Relaxed structures: VNb2TaC4

In VNb2TaC4, one Nb atom in 8 was replaced by Hf or W. All runs used one cell of 32 atoms, in which the atoms and the lattice relaxed.

VNb2TaC4 (P4/mmm), relaxed in r2SCAN:
{"group": "P4/mmm", "cell": {"a": 4.413, "c": 4.411}, "sites": [["C", "1a", 0, 0, 0], ["C", "1c", 0.5, 0.5, 0], ["C", "2e", 0, 0.5, 0.5], ["Nb", "2f", 0, 0.5, 0], ["Ta", "1b", 0, 0, 0.5], ["V", "1d", 0.5, 0.5, 0.5]]}

VNb2TaC4 (P4/mmm), relaxed in PBEsol:
{"group": "P4/mmm", "cell": {"a": 4.384, "c": 4.383}, "sites": [["C", "1a", 0, 0, 0], ["C", "1c", 0.5, 0.5, 0], ["C", "2e", 0, 0.5, 0.5], ["Nb", "2f", 0, 0.5, 0], ["Ta", "1b", 0, 0, 0.5], ["V", "1d", 0.5, 0.5, 0.5]]}

VNb2TaC4 (P4/mmm), relaxed in r2SCAN+SOC:
{"group": "P4/mmm", "cell": {"a": 4.412, "c": 4.411}, "sites": [["C", "1a", 0, 0, 0], ["C", "1c", 0.5, 0.5, 0], ["C", "2e", 0, 0.5, 0.5], ["Nb", "2f", 0, 0.5, 0], ["Ta", "1b", 0, 0, 0.5], ["V", "1d", 0.5, 0.5, 0.5]]}

Hf substituting for Nb in VNb2TaC4 (P4/mmm), 1 in 8, relaxed in r2SCAN:
{"group": "Immm", "cell": {"a": 8.843, "b": 8.847, "c": 8.847}, "sites": [["C", "4e", 0.2492, 0.5, 0.5], ["C", "4f", 0.2499, 0.5, 0], ["C", "4g", 0, 0.2526, 0], ["C", "4h", 0, 0.2509, 0.5], ["C", "4i", 0, 0, 0.2528], ["C", "4j", 0, 0.5, 0.2508], ["C", "8k", 0.25, 0.25, 0.25], ["Hf", "2a", 0, 0, 0], ["Nb", "2b", 0, 0.5, 0.5], ["Nb", "2c", 0, 0, 0.5], ["Nb", "2d", 0, 0.5, 0], ["Nb", "8m", 0.2492, 0, 0.2511], ["Ta", "8n", 0.2492, 0.2508, 0], ["V", "8l", 0, 0.2587, 0.2579]]}

Hf substituting for Nb in VNb2TaC4 (P4/mmm), 1 in 8, relaxed in PBEsol:
{"group": "Immm", "cell": {"a": 8.783, "b": 8.788, "c": 8.79}, "sites": [["C", "4e", 0.2478, 0.5, 0.5], ["C", "4f", 0.2497, 0.5, 0], ["C", "4g", 0, 0.2513, 0], ["C", "4h", 0, 0.2502, 0.5], ["C", "4i", 0, 0, 0.2526], ["C", "4j", 0, 0.5, 0.2493], ["C", "8k", 0.25, 0.25, 0.25], ["Hf", "2a", 0, 0, 0], ["Nb", "2b", 0, 0.5, 0.5], ["Nb", "2c", 0, 0, 0.5], ["Nb", "2d", 0, 0.5, 0], ["Nb", "8l", 0, 0.251, 0.2506], ["Ta", "8n", 0.2494, 0.2505, 0.5], ["V", "8m", 0.2497, 0, 0.2571]]}

Hf substituting for Nb in VNb2TaC4 (P4/mmm), 1 in 8, relaxed in r2SCAN+SOC:
{"group": "Immm", "cell": {"a": 8.841, "b": 8.846, "c": 8.847}, "sites": [["C", "4e", 0.2493, 0.5, 0.5], ["C", "4f", 0.2499, 0.5, 0], ["C", "4g", 0, 0.2525, 0], ["C", "4h", 0, 0.2508, 0.5], ["C", "4i", 0, 0, 0.2527], ["C", "4j", 0, 0.5, 0.2509], ["C", "8k", 0.25, 0.25, 0.25], ["Hf", "2a", 0, 0, 0], ["Nb", "2b", 0, 0.5, 0.5], ["Nb", "2c", 0, 0, 0.5], ["Nb", "2d", 0, 0.5, 0], ["Nb", "8m", 0.2491, 0, 0.2511], ["Ta", "8n", 0.2489, 0.2509, 0], ["V", "8l", 0, 0.2588, 0.2587]]}

W substituting for Nb in VNb2TaC4 (P4/mmm), 1 in 8, relaxed in r2SCAN:
{"group": "Immm", "cell": {"a": 8.809, "b": 8.811, "c": 8.813}, "sites": [["C", "4e", 0.2476, 0, 0], ["C", "4f", 0.2499, 0, 0.5], ["C", "4g", 0, 0.2473, 0], ["C", "4h", 0, 0.2503, 0.5], ["C", "4i", 0, 0, 0.2469], ["C", "4j", 0, 0.5, 0.2504], ["C", "8k", 0.25, 0.25, 0.25], ["Nb", "2b", 0, 0.5, 0.5], ["Nb", "2c", 0, 0, 0.5], ["Nb", "2d", 0, 0.5, 0], ["Nb", "8m", 0.2485, 0, 0.25], ["Ta", "8n", 0.248, 0.2498, 0], ["V", "8l", 0, 0.2592, 0.2595], ["W", "2a", 0, 0, 0]]}

W substituting for Nb in VNb2TaC4 (P4/mmm), 1 in 8, relaxed in PBEsol:
{"group": "Immm", "cell": {"a": 8.75, "b": 8.755, "c": 8.757}, "sites": [["C", "4e", 0.2478, 0, 0], ["C", "4f", 0.25, 0, 0.5], ["C", "4g", 0, 0.2474, 0], ["C", "4h", 0, 0.2501, 0.5], ["C", "4i", 0, 0, 0.2471], ["C", "4j", 0, 0.5, 0.2502], ["C", "8k", 0.25, 0.25, 0.25], ["Nb", "2b", 0, 0.5, 0.5], ["Nb", "2c", 0, 0, 0.5], ["Nb", "2d", 0, 0.5, 0], ["Nb", "8m", 0.2495, 0, 0.2501], ["Ta", "8n", 0.2491, 0.25, 0], ["V", "8l", 0, 0.2563, 0.2567], ["W", "2a", 0, 0, 0]]}

W substituting for Nb in VNb2TaC4 (P4/mmm), 1 in 8, relaxed in r2SCAN+SOC:
{"group": "Immm", "cell": {"a": 8.808, "b": 8.809, "c": 8.812}, "sites": [["C", "4e", 0.2476, 0, 0], ["C", "4f", 0.25, 0, 0.5], ["C", "4g", 0, 0.2472, 0], ["C", "4h", 0, 0.2503, 0.5], ["C", "4i", 0, 0, 0.2469], ["C", "4j", 0, 0.5, 0.2504], ["C", "8k", 0.25, 0.25, 0.25], ["Nb", "2b", 0, 0.5, 0.5], ["Nb", "2c", 0, 0, 0.5], ["Nb", "2d", 0, 0.5, 0], ["Nb", "8m", 0.2485, 0, 0.25], ["Ta", "8n", 0.248, 0.2497, 0], ["V", "8l", 0, 0.2594, 0.2599], ["W", "2a", 0, 0, 0]]}
